Relaxed structures: HfAuAg

Films of HfAuAg with (110) faces were cut to different thicknesses. Each has the bulk's composition, and bare surfaces. The in-plane lattice was held at the bulk's, and all atoms relaxed.

HfAuAg (P4/mmm), relaxed in PBEsol:
{"group": "P4/mmm", "cell": {"a": 3.513, "c": 8.718}, "sites": [["Ag", "2g", 0, 0, 0.3306], ["Au", "2h", 0.5, 0.5, 0.1693], ["Hf", "1a", 0, 0, 0], ["Hf", "1d", 0.5, 0.5, 0.5]]}

The (110) surface of HfAuAg (P4/mmm), 5.0 Å film, relaxed in r2SCAN:
12
Lattice="8.7855 0 0 0 5.0049 0 0 0 15.484" pbc="T T F"
Ag 2.933 2.502 6.356
Ag 5.853 2.502 6.356
Au 1.491 0 6.472
Au 7.294 0 6.472
Hf 0 2.502 6.646
Hf 4.393 0 6.665
Hf 0 0 8.838
Hf 4.393 2.502 8.818
Au 1.491 2.502 9.012
Au 7.294 2.502 9.012
Ag 2.933 0 9.128
Ag 5.853 0 9.128

The (110) surface of HfAuAg (P4/mmm), 5.0 Å film, relaxed in PBEsol:
12
Lattice="8.7179 0 0 0 4.9679 0 0 0 15.484" pbc="T T F"
Ag 2.911 2.484 6.365
Ag 5.807 2.484 6.365
Au 1.477 0 6.496
Au 7.241 0 6.496
Hf 0 2.484 6.636
Hf 4.359 0 6.677
Hf 0 0 8.848
Hf 4.359 2.484 8.807
Au 1.477 2.484 8.988
Au 7.241 2.484 8.988
Ag 2.911 0 9.119
Ag 5.807 0 9.119

The (110) surface of HfAuAg (P4/mmm), 7.5 Å film, relaxed in r2SCAN:
18
Lattice="8.7855 0 0 0 5.0049 0 0 0 17.968" pbc="T T F"
Au 1.474 0 6.503
Hf 4.393 0 6.48
Au 7.312 0 6.503
Hf 0 2.502 6.541
Ag 2.942 2.502 6.459
Ag 5.844 2.502 6.459
Hf 0 0 8.984
Ag 2.952 0 8.984
Ag 5.833 0 8.984
Au 1.469 2.502 8.984
Hf 4.393 2.502 8.984
Au 7.317 2.502 8.984
Hf 0 2.502 11.427
Au 1.474 0 11.465
Hf 4.393 0 11.488
Au 7.312 0 11.465
Ag 2.942 2.502 11.509
Ag 5.844 2.502 11.509

The (110) surface of HfAuAg (P4/mmm), 7.5 Å film, relaxed in PBEsol:
18
Lattice="8.7179 0 0 0 4.9679 0 0 0 17.968" pbc="T T F"
Au 1.46 0 6.525
Hf 4.359 0 6.507
Au 7.258 0 6.525
Hf 0 2.484 6.549
Ag 2.918 2.484 6.484
Ag 5.8 2.484 6.484
Hf 0 0 8.984
Ag 2.926 0 8.984
Ag 5.792 0 8.984
Au 1.458 2.484 8.984
Hf 4.359 2.484 8.984
Au 7.26 2.484 8.984
Au 1.46 0 11.443
Au 7.258 0 11.443
Hf 0 2.484 11.419
Hf 4.359 0 11.461
Ag 2.918 2.484 11.484
Ag 5.8 2.484 11.484

The (110) surface of HfAuAg (P4/mmm), 9.9 Å film, relaxed in r2SCAN:
24
Lattice="8.7855 0 0 0 5.0049 0 0 0 20.4519" pbc="T T F"
Ag 2.926 2.502 6.389
Ag 5.859 2.502 6.389
Au 1.485 0 6.495
Hf 4.393 0 6.511
Au 7.301 0 6.495
Hf 0 2.502 6.532
Hf 4.393 2.502 8.838
Hf 0 0 8.903
Au 1.469 2.502 8.973
Au 7.317 2.502 8.973
Ag 2.944 0 9.052
Ag 5.842 0 9.052
Ag 2.944 2.502 11.4
Ag 5.842 2.502 11.4
Au 1.469 0 11.479
Au 7.317 0 11.479
Hf 0 2.502 11.549
Hf 4.393 0 11.614
Hf 0 0 13.92
Hf 4.393 2.502 13.941
Au 1.485 2.502 13.957
Au 7.301 2.502 13.957
Ag 2.926 0 14.063
Ag 5.859 0 14.063

The (110) surface of HfAuAg (P4/mmm), 9.9 Å film, relaxed in PBEsol:
24
Lattice="8.7179 0 0 0 4.9679 0 0 0 20.4519" pbc="T T F"
Ag 2.905 2.484 6.427
Ag 5.813 2.484 6.427
Au 1.471 0 6.534
Hf 4.359 0 6.546
Au 7.247 0 6.534
Hf 0 2.484 6.541
Hf 0 0 8.925
Hf 4.359 2.484 8.856
Au 1.46 2.484 8.977
Au 7.258 2.484 8.977
Ag 2.918 0 9.062
Ag 5.8 0 9.062
Ag 2.918 2.484 11.39
Ag 5.8 2.484 11.39
Au 1.46 0 11.475
Au 7.258 0 11.475
Hf 0 2.484 11.526
Hf 4.359 0 11.596
Hf 0 0 13.911
Au 1.471 2.484 13.918
Hf 4.359 2.484 13.906
Au 7.247 2.484 13.918
Ag 2.905 0 14.025
Ag 5.813 0 14.025
